Crystal record: AgNiGaF6 (P-31c)

The starting structure is that of LiPdGaF6 (P-31c), with Pd replaced by Ni, and Li replaced by Ag.

Method
VASP relaxed the atoms and the lattice in PBE+U, with PBE PAW potentials (F, Ni_pv, Ga_d, Ag), a 520 eV cutoff, Gaussian smearing of 0.05 eV, U = 6.2 eV on Ni d and 5×5×3 k-points along the computed cell's own vectors. r2SCAN was run once at that geometry, with no U, from the same starting spins. The spins are collinear and spin–orbit coupling is left out, so no moment has an orbital part. An atom's moment is the part within a sphere round it, so the atoms' moments needn't add up to the cell's. In a test, such moments on V to Ni lay typically 0.2 to 0.4 μB from measured ordered moments. In a test, a search of spin orders like the one below ended with antiparallel spins for three in four known antiferromagnets, and with parallel ones for seven in eight ferromagnets.

Computing times, on virtual CPUs of a shared server
Method | k-points | Work | Runs | Total CPU time
PBE+U (VASP) | 5×5×3 | 1 cell of 18 atoms, relaxed | 3 | 66 min
r2SCAN (VASP) | 5×5×3 | 1 cell of 18 atoms, fixed geometry | 1 | 56 min
A total includes any relaxation, mostly from another method's geometry, and further runs for band edges, spin states, other properties or references, whose cells and meshes can differ.

The PBE+U formation energy is against the pure elements, each relaxed by the same method but with no U on Ni. It includes the fitted corrections of Wang et al. (2021) that the Materials Project uses: −0.462 eV for each F and −2.541 eV for each Ni. In a test on known compounds, such values lay typically 0.05 eV per atom from measured enthalpies, and over 0.18 in one case of ten. It doesn't show whether the crystal is stable against other compounds.

Structure
The crystal is trigonal (P-31c). Its 18-atom cell in fractional coordinates:
a, b, c = 5.426, 5.426, 8.934 Å; α, β, γ = 90°, 90°, 120°
F 0.0743 0.3537 0.3783
F 0.9257 0.2793 0.8783
F 0.7207 0.6463 0.8783
F 0.3537 0.0743 0.8783
F 0.6463 0.9257 0.1217
F 0.6463 0.7207 0.3783
F 0.2793 0.9257 0.3783
F 0.2793 0.3537 0.1217
F 0.3537 0.2793 0.6217
F 0.0743 0.7207 0.1217
F 0.9257 0.6463 0.6217
F 0.7207 0.0743 0.6217
Ni 0 0 0
Ni 0 0 0.5
Ga 0.3333 0.6667 0.25
Ga 0.6667 0.3333 0.75
Ag 0.6667 0.3333 0.25
Ag 0.3333 0.6667 0.75

Spin moments in μB, in the same order of atoms:
PBE+U: 0.02 0.02 0.02 0.02 0.02 0.02 0.02 0.02 0.02 0.02 0.02 0.02 1.86 1.86 0.02 0.02 0.00 0.00
r2SCAN: 0.03 0.03 0.03 0.03 0.03 0.03 0.03 0.03 0.03 0.03 0.03 0.03 1.78 1.78 0.02 0.02 0.01 0.01

Results
Net spin moment of the 18-atom cell: PBE+U gives 4.00 μB, r2SCAN gives 4.00 μB
Formation energy: PBE+U gives −2.298 eV/atom
Volume: PBE+U gives 12.65 Å³ per atom

In PBE+U the state given has parallel spins, and a gap at the computed k-points. Its spins started with sizes of 3 μB on Ni. The crystal was first relaxed from a start with parallel spins, and one other pattern of signs was then tried at that geometry. The first state is the one given. The other had antiparallel spins that cancel, and lay within 1 meV per atom of Ni of it, above or below. So small a difference leaves the true order open. The relaxation kept the symmetry of the atoms and their starting spins. Any distortions of under 0.02 Å were then averaged out.